Co3Pt2Ni3 (Pm)

The starting structure is that of Ni (Fm-3m), with 3/8 of the Ni replaced by Co and 1/4 of the Ni replaced by Pt in one ordered arrangement.

VASP relaxed the cell in PBEsol, with PBE PAW potentials (Co, Ni, Pt), a 450 eV cutoff, Gaussian smearing of 0.1 eV. That geometry also served for LAK (VASP). A copy was also relaxed with the machine-learned potential SevenNet-0.

Computing times, on virtual CPUs of a shared server
Method | k-points | One run
PBEsol (VASP) | 9×15×5 | 3.3 min on 8 CPUs
LAK (VASP) | 9×15×5 | 19 min on 16 CPUs
SevenNet-0 | n/a | under 1 s on 1 CPU
One run is the wall time to compute the 8-atom cell from scratch, at fixed geometry with those k-points, plus any analysis of its bands, orbitals and charges, which differs between methods.

The density of states is a broadened average over interpolated bands, and can be 20% or more from the value at the Fermi level itself. The spins were started parallel, and another order may lie lower.

data_Co3Pt2Ni3
_symmetry_space_group_name_H-M 'Pm'
_symmetry_Int_Tables_number 6
_cell_length_a 4.5
_cell_length_b 2.581
_cell_length_c 8.31
_cell_angle_alpha 90
_cell_angle_beta 100.1
_cell_angle_gamma 90
loop_
_atom_site_label
_atom_site_fract_x
_atom_site_fract_y
_atom_site_fract_z
Co1 0.4981 0 0.4996
Co2 0.2549 0.5 0.2668
Co3 0.2481 0 0.7338
Ni1 0.7449 0.5 0.7341
Ni2 0.0008 0.5 0.5008
Ni3 0.7535 0 0.2648
Pt1 0.0002 0 0.0007
Pt2 0.4994 0.5 0.9994

Property | PBEsol | SevenNet-0 | LAK
Formation energy (eV/atom) | 0.037 | 0.046 | n/a
Spin moment per atom (μB) | 0.95 | n/a | 1.07
Volume per atom (Å³) | 11.88 | 12.37 | n/a
Bulk modulus (GPa) | n/a | 262 | n/a
Density of states at E_F (states/eV per atom) | 1.14 | n/a | 0.80

It has no band gap in PBEsol, and the states at the Fermi level are mainly Co d and Ni d. The force field EAM disagrees on the bulk modulus, giving 181 GPa.

At 0 K, SevenNet-0 finds no imaginary vibration in a supercell of 64 atoms. In PBEsol it is unstable against its elements.